Monoclinic In4Sb2Te9 from first principles

This crystal was derived from Sb2Te3 (P-3m1) by replacing 66.7% of the Sb by In in an ordered pattern.

VASP relaxed the cell in r2SCAN+D3(BJ), with PBE PAW potentials (In_d, Sb, Te), a 450 eV cutoff, Gaussian smearing of 0.1 eV. That geometry also served for LDA (GPAW). A copy was also relaxed with rev-vdW-DF2 (VASP).

Computing times, on virtual CPUs of a shared Intel Xeon server
Method | k-points | One run
r2SCAN+D3(BJ) (VASP) | 5×5×3 | not given
r2SCAN+D3(BJ) (GPAW) | 5×5×3 | 4.6 min on 8 CPUs
rev-vdW-DF2 (VASP) | 5×5×3 | not given
LDA (GPAW) | 5×5×3 | 2.4 min on 8 CPUs
r2SCAN+rVV10 (VASP) | 5×5×3 | not given
mBEEF (VASP) | 5×5×3 | not given
HSE06+D3(BJ) (VASP) | 3×3×2 | not given
HSE12s (VASP) | 3×3×2 | not given
One run is the wall time to compute the 15-atom cell from scratch, at fixed geometry with those k-points, plus any analysis of its bands, orbitals and charges, which differs between methods.

The density of states is a broadened average over interpolated bands, and can be 20% or more from the value at the Fermi level itself.

{"space_group": "C2/m (No. 12)", "abc_angstrom": [7.337, 12.708, 10.292], "angles": [90, 90.11, 90], "sites": [["In", "8j", 0.1635, 0.1658, 0.1895], ["Sb", "4i", 0.6616, 0, 0.1912], ["Te", "2a", 0, 0, 0], ["Te", "4g", 0, 0.3226, 0], ["Te", "8j", 0.1726, 0.1649, 0.6554], ["Te", "4i", 0.3292, 0, 0.3448]]}

Method | Formation energy (eV/atom) | Volume per atom (Å³) | Density of states within 0.4 eV of E_F (states/eV per atom)
r2SCAN+D3(BJ) | −0.305 | 31.99 | 0.23
rev-vdW-DF2 | −0.203 | 32.05 | 0.37
LDA | n/a | n/a | 0.35

It has no band gap in r2SCAN+D3(BJ), and the states at the Fermi level are mainly Te p.

Its r2SCAN+D3(BJ) energy of mixing from Sb2Te3 and In2Te3 in the P-3m1 structure is −21 meV/atom.